Orthorhombic CsRbTe3 from first principles

The starting structure is a calculated one, made by putting other elements into a structure from the Materials Project or the Crystallography Open Database and relaxing it with the learned potential PET-OMat.

HSE06: hybrid DFT (VASP), gave the structure
r2SCAN: meta-GGA DFT (VASP), relaxed for itself
PET-OMAD-S: machine-learned potential, relaxed for itself
MGGAC: meta-GGA DFT (VASP), at the HSE06 geometry

Computing times, on virtual CPUs of a shared AMD EPYC server
Method | k-points | One run
HSE06 (VASP) | 2×2×2 | not given
r2SCAN (VASP) | 4×4×3 | not given
MGGAC (VASP) | 4×4×3 | not given
MS2 (GPAW) | 4×4×3 | 6.2 min on 8 CPUs
TPSSh (VASP) | 2×2×2 | not given
PET-OMAD-S | n/a | under 1 s on 1 CPU
One run is the wall time to compute the 10-atom cell from scratch, at fixed geometry with those k-points, plus any analysis of its bands, orbitals and charges, which differs between methods. Semilocal runs correct the energies, forces and stresses of HSE06 (VASP) for a coarse k-mesh, and a single run's time leaves them out.

Spin-orbit coupling is left out of the properties listed below, though the crystal holds Te. MGGAC is a meta-GGA whose exchange comes from a model hole and depends on the kinetic energy density alone. The HSE06 k-mesh is coarse, which can put its gap about 0.05 eV off.

Property | Method and value
Band gap (eV) | HSE06 gives 1.30, r2SCAN gives 0.83, MGGAC gives 1.36
Formation energy (eV/atom) | HSE06 gives −0.836, r2SCAN gives −0.900, PET-OMAD-S gives −0.728
Volume per atom (Å³) | HSE06 gives 45.01, r2SCAN gives 44.57, PET-OMAD-S gives 40.89
Bulk modulus (GPa) | PET-OMAD-S gives 16
Harmonic-mean electron mass (m_e) | HSE06 gives 0.404, r2SCAN gives 0.458, MGGAC gives 0.437
Harmonic-mean hole mass (m_e) | r2SCAN gives 1.22

In HSE06 the conduction edge is mainly Te p. PBEsol in the program VASP disagrees on the harmonic-mean hole mass, giving 0.51 m_e. Local-orbital vdW-DF-cx in the program SIESTA disagrees on the harmonic-mean hole mass, giving 0.55 m_e.

At 0 K, PET-OMAD-S finds no imaginary vibration in a supercell of 80 atoms.

Orthorhombic, Cmc21 (No. 36), with a = 8.729 Å, b = 11.933 Å, c = 8.641 Å
Rb 4a (0, 0.5957, 0.280)
Te 4a (0, 0.2878, 0.343), 8b (0.242, 0.3329, 0.146)
Cs 4a (0, 0.0796, 0.996)